Tetragonal InMoIr2 from first principles

This crystal was derived from MgMoIr2 (P4/mmm) by replacing Mg by In.

We optimised the atoms and lattice with plane-wave r2SCAN in our DFT code, keeping the symmetry. We then ran all-electron WC+SOC (FLEUR) on the result. For comparison we relaxed it with the hybrid HSE06 (our DFT code) and PBEsol (our DFT code).

Computing times, on virtual CPUs of a shared AMD EPYC server
Method | k-points | One run
r2SCAN (our DFT code) | 13×13×5 | 28 s on 1 CPU
r2SCAN (VASP) | 13×13×5 | not given
PBEsol (our DFT code) | 13×13×5 | 19 s on 1 CPU
WC+SOC (FLEUR) | 13×13×5 | not given
LAK (VASP) | 13×13×5 | not given
TM (VASP) | 13×13×5 | not given
HSE06 (our DFT code) | 11×11×4 | 56 s on 4 CPUs
RPA@r2SCAN (VASP) | n/a | not given
PBEsol+DMFT (w2dynamics) | 20×20×8 | not given
One run is the wall time to compute the 4-atom cell from scratch, at fixed geometry with those k-points, plus any analysis of its bands, orbitals and charges, which differs between methods. The RPA's time for a cell covers about twenty starts of its program, on the primitive cell and several k-meshes, which count as one run. DMFT's k-points and times are for primitive cells, which can have fewer atoms, and one run covers its bands and all the iterations of its loop.

The Fermi velocity is from interpolated bands, which at times puts it 10 to 20% too low. HSE06 tends to make a metal's bands too wide and its moments too large, so a GGA is often nearer to measurement. The density of states is a broadened average over interpolated bands, and can be 20% or more from the value at the Fermi level itself.

Tetragonal, P4/mmm (No. 123), with a = 2.870 Å, c = 7.648 Å
In 1a (0, 0, 0)
Mo 1b (0, 0, 1/2)
Ir 2h (1/2, 1/2, 0.266)

Property | r2SCAN | HSE06 | PBEsol | WC+SOC
Formation energy (eV/atom) | −0.245 | −0.279 | −0.209 | n/a
Volume per atom (Å³) | 15.75 | 15.53 | 15.54 | n/a
Bulk modulus (GPa) | n/a | n/a | 248 | n/a
Density of states at E_F (states/eV per atom) | 0.47 | 0.38 | 0.48 | 0.50
Shear modulus (GPa) | n/a | n/a | 114 | n/a
Debye temperature from elasticity (K) | n/a | n/a | 356 | n/a
Highest phonon at Γ (cm⁻¹) | n/a | 253 | 250 | n/a
Mean Fermi velocity (10⁵ m/s) | 6.5 | 7.9 | 6.4 | 5.9

It has no band gap in r2SCAN, and the states at the Fermi level are mainly Ir d and Mo d. It has none in HSE06 either. Dynamical mean-field theory (PBEsol+DMFT in w2dynamics; U = 3.2 eV and J = 0.53 eV on Mo d) describes the paramagnet at 600 K. Such results depend on U and J. The paramagnet is a Fermi liquid. It has a mass enhancement of 1.1 and no large unscreened d moment.

At 0 K, PBEsol finds no imaginary vibration at the zone centre, though the machine-learned potential PET-MAD-S 1.6 finds it unstable, with imaginary vibration in a supercell of 64 atoms (down to 105i cm⁻¹). The RPA's numerical error is about 5 meV per atom in a crystal with a clear gap and 15 in one without, or at times three times that, so it doesn't resolve smaller differences. In RPA@r2SCAN (VASP), at the r2SCAN geometry, this crystal's formation energy from the elements is −0.248 eV/atom.